Relaxed structures: SrS

Biaxial strain was applied to SrS in the (001) plane. Positive strain is tensile. The atoms and the rest of the lattice relaxed, so that the only stress is the imposed one.

SrS (Fm-3m), -1.5% biaxial strain in the (001) plane, relaxed in PBEsol (Quantum ESPRESSO):
{"group": "I4/mmm", "cell": {"a": 4.157, "c": 5.996}, "sites": [["S", "2b", 0, 0, 0.5], ["Sr", "2a", 0, 0, 0]]}

SrS (Fm-3m), -1.5% biaxial strain in the (001) plane, relaxed in PBE+D3(BJ) (GPAW):
{"group": "I4/mmm", "cell": {"a": 4.172, "c": 6.015}, "sites": [["S", "2b", 0, 0, 0.5], ["Sr", "2a", 0, 0, 0]]}

SrS (Fm-3m), -1.5% biaxial strain in the (001) plane, relaxed in r2SCAN (VASP):
{"group": "I4/mmm", "cell": {"a": 4.212, "c": 6.076}, "sites": [["S", "2b", 0, 0, 0.5], ["Sr", "2a", 0, 0, 0]]}

SrS (Fm-3m), -0.75% biaxial strain in the (001) plane, relaxed in PBEsol (Quantum ESPRESSO):
{"group": "I4/mmm", "cell": {"a": 4.188, "c": 5.982}, "sites": [["S", "2b", 0, 0, 0.5], ["Sr", "2a", 0, 0, 0]]}

SrS (Fm-3m), -0.75% biaxial strain in the (001) plane, relaxed in PBE+D3(BJ) (GPAW):
{"group": "I4/mmm", "cell": {"a": 4.204, "c": 6.003}, "sites": [["S", "2b", 0, 0, 0.5], ["Sr", "2a", 0, 0, 0]]}

SrS (Fm-3m), -0.75% biaxial strain in the (001) plane, relaxed in r2SCAN (VASP):
{"group": "I4/mmm", "cell": {"a": 4.244, "c": 6.062}, "sites": [["S", "2b", 0, 0, 0.5], ["Sr", "2a", 0, 0, 0]]}

SrS (Fm-3m), +0.75% biaxial strain in the (001) plane, relaxed in PBEsol (Quantum ESPRESSO):
{"group": "I4/mmm", "cell": {"a": 4.252, "c": 5.955}, "sites": [["S", "2b", 0, 0, 0.5], ["Sr", "2a", 0, 0, 0]]}

SrS (Fm-3m), +0.75% biaxial strain in the (001) plane, relaxed in PBE+D3(BJ) (GPAW):
{"group": "I4/mmm", "cell": {"a": 4.268, "c": 5.978}, "sites": [["S", "2b", 0, 0, 0.5], ["Sr", "2a", 0, 0, 0]]}

SrS (Fm-3m), +0.75% biaxial strain in the (001) plane, relaxed in r2SCAN (VASP):
{"group": "I4/mmm", "cell": {"a": 4.308, "c": 6.033}, "sites": [["S", "2b", 0, 0, 0.5], ["Sr", "2a", 0, 0, 0]]}

SrS (Fm-3m), +1.5% biaxial strain in the (001) plane, relaxed in PBEsol (Quantum ESPRESSO):
{"group": "I4/mmm", "cell": {"a": 4.283, "c": 5.942}, "sites": [["S", "2b", 0, 0, 0.5], ["Sr", "2a", 0, 0, 0]]}

SrS (Fm-3m), +1.5% biaxial strain in the (001) plane, relaxed in PBE+D3(BJ) (GPAW):
{"group": "I4/mmm", "cell": {"a": 4.299, "c": 5.966}, "sites": [["S", "2b", 0, 0, 0.5], ["Sr", "2a", 0, 0, 0]]}

SrS (Fm-3m), +1.5% biaxial strain in the (001) plane, relaxed in r2SCAN (VASP):
{"group": "I4/mmm", "cell": {"a": 4.34, "c": 6.019}, "sites": [["S", "2b", 0, 0, 0.5], ["Sr", "2a", 0, 0, 0]]}

SrS (Fm-3m), +1.5% biaxial strain in the (001) plane, other dimensions held, relaxed in PBEsol (Quantum ESPRESSO):
{"group": "I4/mmm", "cell": {"a": 4.283, "c": 5.968}, "sites": [["S", "2b", 0, 0, 0.5], ["Sr", "2a", 0, 0, 0]]}

SrS (Fm-3m), +1.5% biaxial strain in the (001) plane, other dimensions held, relaxed in PBE+D3(BJ) (GPAW):
{"group": "I4/mmm", "cell": {"a": 4.299, "c": 5.99}, "sites": [["S", "2b", 0, 0, 0.5], ["Sr", "2a", 0, 0, 0]]}

SrS (Fm-3m), +1.5% biaxial strain in the (001) plane, other dimensions held, relaxed in r2SCAN (VASP):
{"group": "I4/mmm", "cell": {"a": 4.34, "c": 6.047}, "sites": [["S", "2b", 0, 0, 0.5], ["Sr", "2a", 0, 0, 0]]}
